Relaxed structures: ScGeSbTe4

Biaxial strain was applied to ScGeSbTe4 in the (0001) plane. Positive strain is tensile. The atoms and the rest of the lattice relaxed, so that the only stress is the imposed one.

ScGeSbTe4 (R3m), relaxed in LDA (CP2K):
{"group": "R3m", "cell": {"a": 4.125, "c": 40.616}, "sites": [["Ge", "3a", 0, 0, 0.429], ["Sb", "3a", 0, 0, 0.5721], ["Sc", "3a", 0, 0, 0.002], ["Te", "3a", 0, 0, 0.1318], ["Te", "3a", 0, 0, 0.2935], ["Te", "3a", 0, 0, 0.7081], ["Te", "3a", 0, 0, 0.8635]]}

ScGeSbTe4 (R3m), -1.5% biaxial strain in the (0001) plane, relaxed in r2SCAN+rVV10 (our DFT code):
{"group": "R3m", "cell": {"a": 4.11, "c": 42.59}, "sites": [["Ge", "3a", 0, 0, 0.4292], ["Sb", "3a", 0, 0, 0.574], ["Sc", "3a", 0, 0, 0.0012], ["Te", "3a", 0, 0, 0.1304], ["Te", "3a", 0, 0, 0.2925], ["Te", "3a", 0, 0, 0.7058], ["Te", "3a", 0, 0, 0.8669]]}

ScGeSbTe4 (R3m), -1.5% biaxial strain in the (0001) plane, relaxed in rVV10 (our DFT code):
{"group": "R3m", "cell": {"a": 4.193, "c": 42.661}, "sites": [["Ge", "3a", 0, 0, 0.4298], ["Sb", "3a", 0, 0, 0.5726], ["Sc", "3a", 0, 0, 0.0014], ["Te", "3a", 0, 0, 0.1318], ["Te", "3a", 0, 0, 0.2931], ["Te", "3a", 0, 0, 0.7061], ["Te", "3a", 0, 0, 0.8651]]}

ScGeSbTe4 (R3m), -1.5% biaxial strain in the (0001) plane, relaxed in LDA (CP2K):
{"group": "R3m", "cell": {"a": 4.064, "c": 41.199}, "sites": [["Ge", "3a", 0, 0, 0.4287], ["Sb", "3a", 0, 0, 0.5725], ["Sc", "3a", 0, 0, 0.0019], ["Te", "3a", 0, 0, 0.1315], ["Te", "3a", 0, 0, 0.2934], ["Te", "3a", 0, 0, 0.7081], ["Te", "3a", 0, 0, 0.8639]]}

ScGeSbTe4 (R3m), +1.5% biaxial strain in the (0001) plane, relaxed in r2SCAN+rVV10 (our DFT code):
{"group": "R3m", "cell": {"a": 4.235, "c": 41.296}, "sites": [["Ge", "3a", 0, 0, 0.5702], ["Sb", "3a", 0, 0, 0.427], ["Sc", "3a", 0, 0, 0.9986], ["Te", "3a", 0, 0, 0.1339], ["Te", "3a", 0, 0, 0.2941], ["Te", "3a", 0, 0, 0.7073], ["Te", "3a", 0, 0, 0.8691]]}

ScGeSbTe4 (R3m), +1.5% biaxial strain in the (0001) plane, relaxed in rVV10 (our DFT code):
{"group": "R3m", "cell": {"a": 4.321, "c": 41.418}, "sites": [["Ge", "3a", 0, 0, 0.5696], ["Sb", "3a", 0, 0, 0.4281], ["Sc", "3a", 0, 0, 0.9984], ["Te", "3a", 0, 0, 0.1354], ["Te", "3a", 0, 0, 0.2939], ["Te", "3a", 0, 0, 0.7066], ["Te", "3a", 0, 0, 0.8679]]}

ScGeSbTe4 (R3m), +1.5% biaxial strain in the (0001) plane, relaxed in LDA (CP2K):
{"group": "R3m", "cell": {"a": 4.187, "c": 40.052}, "sites": [["Ge", "3a", 0, 0, 0.5706], ["Sb", "3a", 0, 0, 0.4283], ["Sc", "3a", 0, 0, 0.9979], ["Te", "3a", 0, 0, 0.1367], ["Te", "3a", 0, 0, 0.292], ["Te", "3a", 0, 0, 0.7064], ["Te", "3a", 0, 0, 0.8681]]}

ScGeSbTe4 (R3m), +3% biaxial strain in the (0001) plane, relaxed in r2SCAN+rVV10 (our DFT code):
{"group": "R3m", "cell": {"a": 4.298, "c": 40.675}, "sites": [["Ge", "3a", 0, 0, 0.5698], ["Sb", "3a", 0, 0, 0.4274], ["Sc", "3a", 0, 0, 0.9985], ["Te", "3a", 0, 0, 0.1341], ["Te", "3a", 0, 0, 0.2941], ["Te", "3a", 0, 0, 0.7071], ["Te", "3a", 0, 0, 0.869]]}

ScGeSbTe4 (R3m), +3% biaxial strain in the (0001) plane, relaxed in rVV10 (our DFT code):
{"group": "R3m", "cell": {"a": 4.385, "c": 40.806}, "sites": [["Ge", "3a", 0, 0, 0.5694], ["Sb", "3a", 0, 0, 0.4285], ["Sc", "3a", 0, 0, 0.9983], ["Te", "3a", 0, 0, 0.1356], ["Te", "3a", 0, 0, 0.294], ["Te", "3a", 0, 0, 0.7064], ["Te", "3a", 0, 0, 0.8679]]}

ScGeSbTe4 (R3m), +3% biaxial strain in the (0001) plane, relaxed in LDA (CP2K):
{"group": "R3m", "cell": {"a": 4.249, "c": 39.487}, "sites": [["Ge", "3a", 0, 0, 0.4296], ["Sb", "3a", 0, 0, 0.5714], ["Sc", "3a", 0, 0, 0.0021], ["Te", "3a", 0, 0, 0.132], ["Te", "3a", 0, 0, 0.2938], ["Te", "3a", 0, 0, 0.7079], ["Te", "3a", 0, 0, 0.8631]]}

ScGeSbTe4 (R3m), +3% biaxial strain in the (0001) plane, other dimensions held, relaxed in r2SCAN+rVV10 (our DFT code):
{"group": "R3m", "cell": {"a": 4.298, "c": 41.911}, "sites": [["Ge", "3a", 0, 0, 0.57], ["Sb", "3a", 0, 0, 0.4259], ["Sc", "3a", 0, 0, 0.9991], ["Te", "3a", 0, 0, 0.1318], ["Te", "3a", 0, 0, 0.296], ["Te", "3a", 0, 0, 0.7073], ["Te", "3a", 0, 0, 0.8699]]}

ScGeSbTe4 (R3m), +3% biaxial strain in the (0001) plane, other dimensions held, relaxed in rVV10 (our DFT code):
{"group": "R3m", "cell": {"a": 4.385, "c": 42.043}, "sites": [["Ge", "3a", 0, 0, 0.5692], ["Sb", "3a", 0, 0, 0.4274], ["Sc", "3a", 0, 0, 0.9988], ["Te", "3a", 0, 0, 0.1337], ["Te", "3a", 0, 0, 0.2956], ["Te", "3a", 0, 0, 0.7067], ["Te", "3a", 0, 0, 0.8685]]}

ScGeSbTe4 (R3m), +3% biaxial strain in the (0001) plane, other dimensions held, relaxed in LDA (CP2K):
{"group": "R3m", "cell": {"a": 4.249, "c": 40.622}, "sites": [["Ge", "3a", 0, 0, 0.4296], ["Sb", "3a", 0, 0, 0.5725], ["Sc", "3a", 0, 0, 0.0017], ["Te", "3a", 0, 0, 0.1313], ["Te", "3a", 0, 0, 0.2936], ["Te", "3a", 0, 0, 0.7063], ["Te", "3a", 0, 0, 0.865]]}
